Relaxed structures: KCu4S3

One point defect at a time was put into KCu4S3: Cu vacancy; K interstitial. The perfect cell has 32 atoms. Its lattice was held, and the atoms relaxed.

A neutral K interstitial in KCu4S3 (P4/mmm), 32-atom cell, relaxed in PBEsol (VASP):
{"group": "C2/m", "cell": {"a": 10.789, "b": 10.789, "c": 10.661, "beta": 120.4}, "sites": [["Cu", "8j", 0.04, 0.1241, 0.8543], ["Cu", "8j", 0.0477, 0.3738, 0.8379], ["Cu", "8j", 0.2082, 0.1541, 0.1355], ["Cu", "8j", 0.2125, 0.3846, 0.1814], ["K", "2d", 0, 0.5, 0.5], ["K", "4f", 0.25, 0.25, 0.5], ["K", "4i", 0.0838, 0, 0.4482], ["S", "4g", 0, 0.2691, 0], ["S", "4i", 0.1362, 0.5, 0.3082], ["S", "4i", 0.1629, 0, 0.2486], ["S", "4i", 0.246, 0.5, 0.0079], ["S", "8j", 0.0913, 0.236, 0.6998]]}
